Relaxed structures: SiO2

Biaxial strain was applied to SiO2 in the (0001) plane. Positive strain is tensile. The atoms and the rest of the lattice relaxed, so that the only stress is the imposed one.

SiO2 (P3121), relaxed in PBE+D3 (CP2K):
{"group": "P3_121", "cell": {"a": 4.896, "c": 5.416}, "sites": [["O", "6c", 0.1311, 0.7225, 0.4435], ["Si", "3a", 0, 0.4642, "2/3"]]}

SiO2 (P3121), +1.2% biaxial strain in the (0001) plane, relaxed in LDA (VASP):
{"group": "P3_121", "cell": {"a": 4.936, "c": 5.37}, "sites": [["O", "6c", 0.1424, 0.7292, 0.4491], ["Si", "3a", 0, 0.4676, "2/3"]]}

SiO2 (P3121), +1.2% biaxial strain in the (0001) plane, relaxed in r2SCAN (our DFT code):
{"group": "P3_121", "cell": {"a": 4.98, "c": 5.402}, "sites": [["O", "6c", 0.1527, 0.7377, 0.456], ["Si", "3a", 0, 0.4726, "2/3"]]}

SiO2 (P3121), +1.2% biaxial strain in the (0001) plane, relaxed in PBE+D3 (CP2K):
{"group": "P3_121", "cell": {"a": 4.955, "c": 5.394}, "sites": [["O", "6c", 0.1383, 0.7278, 0.4467], ["Si", "3a", 0, 0.467, "2/3"]]}

SiO2 (P3121), +2.4% biaxial strain in the (0001) plane, relaxed in LDA (VASP):
{"group": "P3_121", "cell": {"a": 4.994, "c": 5.359}, "sites": [["O", "6c", 0.1511, 0.7361, 0.454], ["Si", "3a", 0, 0.4715, "2/3"]]}

SiO2 (P3121), +2.4% biaxial strain in the (0001) plane, relaxed in r2SCAN (our DFT code):
{"group": "P3_121", "cell": {"a": 5.039, "c": 5.39}, "sites": [["O", "6c", 0.1625, 0.7457, 0.4621], ["Si", "3a", 0, 0.477, "2/3"]]}

SiO2 (P3121), +2.4% biaxial strain in the (0001) plane, relaxed in PBE+D3 (CP2K):
{"group": "P3_121", "cell": {"a": 5.014, "c": 5.375}, "sites": [["O", "6c", 0.146, 0.7336, 0.4506], ["Si", "3a", 0, 0.4701, "2/3"]]}

SiO2 (P3121), +3.6% biaxial strain in the (0001) plane, relaxed in LDA (VASP):
{"group": "P3_121", "cell": {"a": 5.053, "c": 5.354}, "sites": [["O", "6c", 0.1612, 0.7445, 0.4605], ["Si", "3a", 0, 0.4761, "2/3"]]}

SiO2 (P3121), +3.6% biaxial strain in the (0001) plane, relaxed in PBEsol (our DFT code):
{"group": "P3_121", "cell": {"a": 5.127, "c": 5.417}, "sites": [["O", "6c", 0.1785, 0.7609, 0.4741], ["Si", "3a", 0, 0.4851, "2/3"]]}

SiO2 (P3121), +3.6% biaxial strain in the (0001) plane, relaxed in r2SCAN (our DFT code):
{"group": "P3_121", "cell": {"a": 5.098, "c": 5.38}, "sites": [["O", "6c", 0.1736, 0.7553, 0.4698], ["Si", "3a", 0, 0.4822, "2/3"]]}

SiO2 (P3121), +3.6% biaxial strain in the (0001) plane, relaxed in PBE+D3 (CP2K):
{"group": "P3_121", "cell": {"a": 5.072, "c": 5.358}, "sites": [["O", "6c", 0.1543, 0.7403, 0.4555], ["Si", "3a", 0, 0.4737, "2/3"]]}

SiO2 (P3121), +3.6% biaxial strain in the (0001) plane, other dimensions held, relaxed in LDA (VASP):
{"group": "P3_121", "cell": {"a": 5.053, "c": 5.382}, "sites": [["O", "6c", 0.1632, 0.7462, 0.4623], ["Si", "3a", 0, 0.4772, "2/3"]]}

SiO2 (P3121), +3.6% biaxial strain in the (0001) plane, other dimensions held, relaxed in PBEsol (our DFT code):
{"group": "P3_121", "cell": {"a": 5.127, "c": 5.441}, "sites": [["O", "6c", 0.1816, 0.7638, 0.4768], ["Si", "3a", 0, 0.4866, "2/3"]]}

SiO2 (P3121), +3.6% biaxial strain in the (0001) plane, other dimensions held, relaxed in r2SCAN (our DFT code):
{"group": "P3_121", "cell": {"a": 5.098, "c": 5.416}, "sites": [["O", "6c", 0.1772, 0.7586, 0.4729], ["Si", "3a", 0, 0.484, "2/3"]]}

SiO2 (P3121), +3.6% biaxial strain in the (0001) plane, other dimensions held, relaxed in PBE+D3 (CP2K):
{"group": "P3_121", "cell": {"a": 5.072, "c": 5.415}, "sites": [["O", "6c", 0.158, 0.7436, 0.459], ["Si", "3a", 0, 0.4757, "2/3"]]}
